Computed properties of AgAuTlBiCl6 (R3)

AgAuTlBiCl6 was modelled from Ag2TlBiCl6 (R3) by replacing 50% of the Ag by Au in an ordered pattern.

The geometry is from PBEsol (our DFT code, 420 eV cutoff) under symmetry constraints. Single-point runs followed with the hybrid HSE06 (our DFT code). Values from r2SCAN (our DFT code) follow a separate relaxation.

Computing times, on virtual CPUs of a shared AMD EPYC server
Method | k-points | One run
PBEsol (our DFT code) | 4×4×4 | 27 s on 1 CPU
r2SCAN (our DFT code) | 4×4×4 | 32 s on 1 CPU
PBE0 (VASP) | 2×2×2 | not given
HSE06 (our DFT code) | 2×2×2 | 39 s on 1 CPU
One run is the wall time to compute the 10-atom cell from scratch, at fixed geometry with those k-points, plus any analysis of its bands, orbitals and charges, which differs between methods.

An atom moved by 1.2 Å as the cell relaxed, so its bonds may not be those that it was built with. A machine-learned potential finds that this structure, once disturbed, distorts and gains at least 49 meV per atom. Spin-orbit coupling is left out of the properties listed below, though the crystal holds Bi and Tl.

The crystal is trigonal (R3). Its primitive cell in POSCAR format:
AgAuTlBiCl6
1.0
3.5831 2.0687 6.2827
-3.5831 2.0687 6.2827
0 -4.1374 6.2827
Cl Au Ag Tl Bi
6 1 1 1 1
Direct
0.5118 0.9003 0.1916
0.9003 0.1916 0.5118
0.1916 0.5118 0.9003
0.4614 0.061 0.6136
0.061 0.6136 0.4614
0.6136 0.4614 0.061
0.8688 0.8688 0.8688
0.2797 0.2797 0.2797
0.0272 0.0272 0.0272
0.4651 0.4651 0.4651

At 0 K, PBEsol finds it unstable, with imaginary vibration at the zone centre (down to 29i cm⁻¹).

Method | Band gap (eV) | Formation energy (eV/atom) | Volume per atom (Å³) | Harmonic-mean electron mass (m_e)
PBEsol | 1.99 | −0.675 | 27.94 | 0.770
HSE06 | 3.27 | n/a | n/a | n/a
r2SCAN | 2.42 | −0.827 | 29.10 | 0.819

In PBEsol the gap is indirect; the valence edge is mainly Cl p and Ag d. The machine-learned potential MACE-MPA-0 has no result, as it relaxes the crystal to another structure.